Crystal record: Mg4Pd3Zn (R-3m)

This crystal was built from Mg4Pd3Au (R-3m) by replacing Au by Zn.

How was it computed?
We optimised the atoms and lattice with plane-wave r2SCAN in our DFT code, keeping the symmetry. For comparison we relaxed it with the hybrid HSE06 (our DFT code), PBEsol (our DFT code) and the machine-learned potential PET-MAD-S 1.6.

Computing times, on virtual CPUs of a shared AMD EPYC server
Method | k-points | One run
r2SCAN (our DFT code) | 10×10×10 | 1.7 min on 1 CPU
r2SCAN (VASP) | 10×10×10 | not given
PBEsol (our DFT code) | 10×10×10 | 56 s on 1 CPU
rMS-RPBEl (VASP) | 10×10×10 | not given
HSE06 (our DFT code) | 8×8×8 | 2.2 min on 8 CPUs
PET-MAD-S 1.6 | n/a | under 1 s on 1 CPU
One run is the wall time to compute the 8-atom cell from scratch, at fixed geometry with those k-points, plus any analysis of its bands, orbitals and charges, which differs between methods.

HSE06 tends to make a metal's bands too wide and its moments too large, so a GGA is often nearer to measurement. The density of states is a broadened average over interpolated bands, and can be 20% or more from the value at the Fermi level itself.

What does the calculation predict?
Property | Method and value
Formation energy (eV/atom) | r2SCAN gives −0.569, HSE06 gives −0.677, PBEsol gives −0.549, PET-MAD-S 1.6 gives −0.584
Volume per atom (Å³) | r2SCAN gives 16.05, HSE06 gives 16.32, PBEsol gives 15.88, PET-MAD-S 1.6 gives 15.98
Bulk modulus (GPa) | PBEsol gives 91, PET-MAD-S 1.6 gives 81
Density of states at E_F (states/eV per atom) | r2SCAN gives 0.34, HSE06 gives 0.29, PBEsol gives 0.35

It has no band gap in r2SCAN. It has none in HSE06 either.

What is known of its stability?
At 0 K, PET-MAD-S 1.6 finds no imaginary vibration in a supercell of 32 atoms.

Where are the atoms?
The crystal is trigonal (R-3m). Its primitive cell in extended XYZ format, in Å:
8
Lattice="2.2428 3.8846 0 -2.2428 3.8846 0 0 -2.5897 7.3702" pbc="T T T"
Mg 0 0 2.715
Mg 0 5.179 4.655
Mg 0 2.59 0.871
Mg 0 2.59 6.499
Pd 0 0 0
Pd 0 0 5.495
Pd 0 5.179 1.875
Zn 0 2.59 3.685